BaNi4Sb6 (C2/c)

The starting structure is that of BaPt4As6 (C2/c), with Pt replaced by Ni, and As replaced by Sb.

VASP relaxed the atoms and the lattice in PBE, with PBE PAW potentials (Ni_pv, Sb, Ba_sv_GW), a 520 eV cutoff, Gaussian smearing of 0.1 eV and 4×4×2 k-points along the computed cell's own vectors. The spins are collinear and spin–orbit coupling is left out, so no moment has an orbital part. An atom's moment is the part within a sphere round it, so the atoms' moments needn't add up to the cell's.

Computing times, on virtual CPUs of a shared Intel Xeon server
Method | k-points | Work | Runs | Total CPU time
PBE (VASP) | 4×4×2 | 1 cell of 22 atoms, relaxed | 10 | 12 h
A total includes any relaxation, mostly from another method's geometry, and further runs for band edges, spin states, other properties or references, whose cells and meshes can differ.

The PBE formation energy is against the pure elements, each relaxed by the same method, and has no fitted corrections. In a test on known compounds, such values lay typically 0.05 eV per atom from measured enthalpies, and over 0.18 in one case of ten. It doesn't show whether the crystal is stable against other compounds.

The crystal is monoclinic (C2/c). Its 22-atom cell in JSON:
{"lattice_angstrom": [[4.5909, -4.3274, -0.0523], [4.5909, 4.3274, -0.0523], [-0.3093, 0.0, 12.4504]], "species": ["Ni", "Ni", "Ni", "Ni", "Ni", "Ni", "Ni", "Ni", "Sb", "Sb", "Sb", "Sb", "Sb", "Sb", "Sb", "Sb", "Sb", "Sb", "Sb", "Sb", "Ba", "Ba"], "fractional": [[0.8963, 0.5049, 0.2496], [0.4951, 0.1037, 0.2504], [0.5, 0.5, 0.5], [0.5, 0.5, 0.0], [0.0, 0.0, 0.5], [0.0, 0.0, 0.0], [0.5049, 0.8963, 0.7496], [0.1037, 0.4951, 0.7504], [0.1582, 0.1035, 0.6859], [0.8965, 0.8418, 0.8141], [0.8418, 0.8965, 0.3141], [0.1035, 0.1582, 0.1859], [0.8567, 0.6418, 0.0606], [0.3582, 0.1433, 0.4394], [0.1433, 0.3582, 0.9394], [0.6418, 0.8567, 0.5606], [0.3705, 0.8554, 0.9376], [0.1446, 0.6295, 0.5624], [0.8554, 0.3705, 0.4376], [0.6295, 0.1446, 0.0624], [0.3609, 0.6391, 0.25], [0.6391, 0.3609, 0.75]]}

Spin moments in μB, in the same order of atoms:
PBE: 0.00 0.00 0.00 0.00 0.00 0.00 0.00 0.00 0.00 0.00 0.00 0.00 0.00 0.00 0.00 0.00 0.00 0.00 0.00 0.00 0.00 0.00

Property | Method and value
Net spin moment of the 22-atom cell | PBE gives 0.00 μB
Formation energy | PBE gives −0.294 eV/atom
Volume | PBE gives 22.48 Å³ per atom

In PBE the state given has no atom with a moment of 0.1 μB or more, and no gap or one of under 0.1 eV. Its spins started with sizes of 1.5 μB on Ni. The crystal was first relaxed from a start with parallel spins, and two other patterns of signs were then tried at that geometry. Both ended with much the same moments as the first. An order that wasn't tried may lie lower. The relaxation kept the symmetry of the atoms and their starting spins. Any distortions of under 0.02 Å were then averaged out.